Relaxed structures: WSSe

In WSSe, one Se atom in 16 (site 2 of 2) was replaced by Br or Te. All runs used one cell of 48 atoms, in which the atoms and the lattice relaxed.

WSSe (P-6m2), relaxed in r2SCAN+D3(BJ):
{"group": "P-6m2", "cell": {"a": 3.23, "c": 25.505}, "sites": [["S", "2g", 0, 0, 0.319], ["S", "2i", "2/3", "1/3", 0.4396], ["Se", "2g", 0, 0, 0.1926], ["Se", "2i", "2/3", "1/3", 0.0662], ["W", "1a", 0, 0, 0], ["W", "1b", 0, 0, 0.5], ["W", "2i", "2/3", "1/3", 0.2591]]}

Br substituting for Se (site 2 of 2) in WSSe (P-6m2), 1 in 16, relaxed in r2SCAN+D3(BJ):
{"group": "P3m1", "cell": {"a": 6.45, "c": 25.658}, "sites": [["Br", "1a", 0, 0, 0.9234], ["S", "1a", 0, 0, 0.4397], ["S", "1a", 0, 0, 0.5599], ["S", "1b", "1/3", "2/3", 0.3199], ["S", "1b", "1/3", "2/3", 0.6796], ["S", "3d", 0.3332, 0.1666, 0.6797], ["S", "3d", 0.3332, 0.1666, 0.3199], ["S", "3d", 0.5, 0, 0.4397], ["S", "3d", 0.5, 0, 0.5599], ["Se", "1a", 0, 0, 0.0734], ["Se", "1b", "1/3", "2/3", 0.1939], ["Se", "1b", "1/3", "2/3", 0.8058], ["Se", "3d", 0.3338, 0.1669, 0.1941], ["Se", "3d", 0.3342, 0.1671, 0.8055], ["Se", "3d", 0.5015, 0.0031, 0.9364], ["Se", "3d", 0.5034, 0.0067, 0.0654], ["W", "1a", 0, 0, 0.2602], ["W", "1a", 0, 0, 0.7394], ["W", "1b", "1/3", "2/3", 0.0012], ["W", "1b", "1/3", "2/3", 0.4998], ["W", "3d", 0.0001, 0.5001, 0.2603], ["W", "3d", 0.0004, 0.5002, 0.7392], ["W", "3d", 0.3068, 0.1534, 0.0013], ["W", "3d", 0.3333, 0.1667, 0.4998]]}

Te substituting for Se (site 2 of 2) in WSSe (P-6m2), 1 in 16, relaxed in r2SCAN+D3(BJ):
{"group": "P3m1", "cell": {"a": 6.472, "c": 25.638}, "sites": [["S", "1a", 0, 0, 0.4394], ["S", "1a", 0, 0, 0.5594], ["S", "1b", "1/3", "2/3", 0.3196], ["S", "1b", "1/3", "2/3", 0.6792], ["S", "3d", 0, 0.5, 0.4395], ["S", "3d", 0.333, 0.1665, 0.6793], ["S", "3d", 0.3333, 0.1667, 0.3196], ["S", "3d", 0.5, 0, 0.5594], ["Se", "1a", 0, 0, 0.0673], ["Se", "1b", "1/3", "2/3", 0.1939], ["Se", "1b", "1/3", "2/3", 0.8051], ["Se", "3d", 0.0001, 0.5001, 0.9366], ["Se", "3d", 0.001, 0.5005, 0.0685], ["Se", "3d", 0.3333, 0.1666, 0.1939], ["Se", "3d", 0.3345, 0.1673, 0.8049], ["Te", "1a", 0, 0, 0.9276], ["W", "1a", 0, 0, 0.2601], ["W", "1a", 0, 0, 0.739], ["W", "1b", "1/3", "2/3", 0.0024], ["W", "1b", "1/3", "2/3", 0.4994], ["W", "3d", 0.0003, 0.5002, 0.7388], ["W", "3d", 0.3333, 0.1667, 0.4994], ["W", "3d", 0.3361, 0.1681, 0.0025], ["W", "3d", 0.5, 0, 0.2601]]}

Te substituting for Se (site 2 of 2) in WSSe (P-6m2), 1 in 16, relaxed in PBE+D3(BJ):
{"group": "P3m1", "cell": {"a": 6.441, "c": 25.063}, "sites": [["S", "1a", 0, 0, 0.4376], ["S", "1a", 0, 0, 0.5614], ["S", "1b", "1/3", "2/3", 0.3211], ["S", "1b", "1/3", "2/3", 0.6778], ["S", "3d", 0, 0.5, 0.4376], ["S", "3d", 0.3328, 0.1664, 0.678], ["S", "3d", 0.3333, 0.1667, 0.3211], ["S", "3d", 0.5, 0, 0.5614], ["Se", "1a", 0, 0, 0.0695], ["Se", "1b", "1/3", "2/3", 0.1912], ["Se", "1b", "1/3", "2/3", 0.808], ["Se", "3d", 0, 0.5, 0.934], ["Se", "3d", 0.001, 0.5005, 0.0706], ["Se", "3d", 0.3333, 0.1666, 0.1912], ["Se", "3d", 0.335, 0.1675, 0.8078], ["Te", "1a", 0, 0, 0.925], ["W", "1a", 0, 0, 0.2597], ["W", "1a", 0, 0, 0.7396], ["W", "1b", "1/3", "2/3", 0.0021], ["W", "1b", "1/3", "2/3", 0.4995], ["W", "3d", 0.0004, 0.5002, 0.7393], ["W", "3d", 0.3333, 0.1667, 0.4995], ["W", "3d", 0.336, 0.168, 0.0024], ["W", "3d", 0.5, 0, 0.2597]]}
